Relaxed structures: Ni3Al

In Ni3Al, every Ni atom was replaced by Mn, Fe or Cu. Each began in the structure of Ni3Al, and the atoms and the lattice relaxed within its symmetry.

Mn3Al (Fm-3m), spin-polarized, not the ground state, relaxed in PBE (Quantum ESPRESSO):
{"group": "Fm-3m", "cell": {"a": 5.699}, "sites": [["Al", "4b", 0, 0, 0.5], ["Mn", "4a", 0, 0, 0], ["Mn", "8c", 0.25, 0.25, 0.25]]}

Cu3Al (Fm-3m), held on the lattice of Ni3Al, relaxed in PBE (Quantum ESPRESSO):
{"group": "Fm-3m", "cell": {"a": 5.672}, "sites": [["Al", "4b", 0, 0, 0.5], ["Cu", "4a", 0, 0, 0], ["Cu", "8c", 0.25, 0.25, 0.25]]}
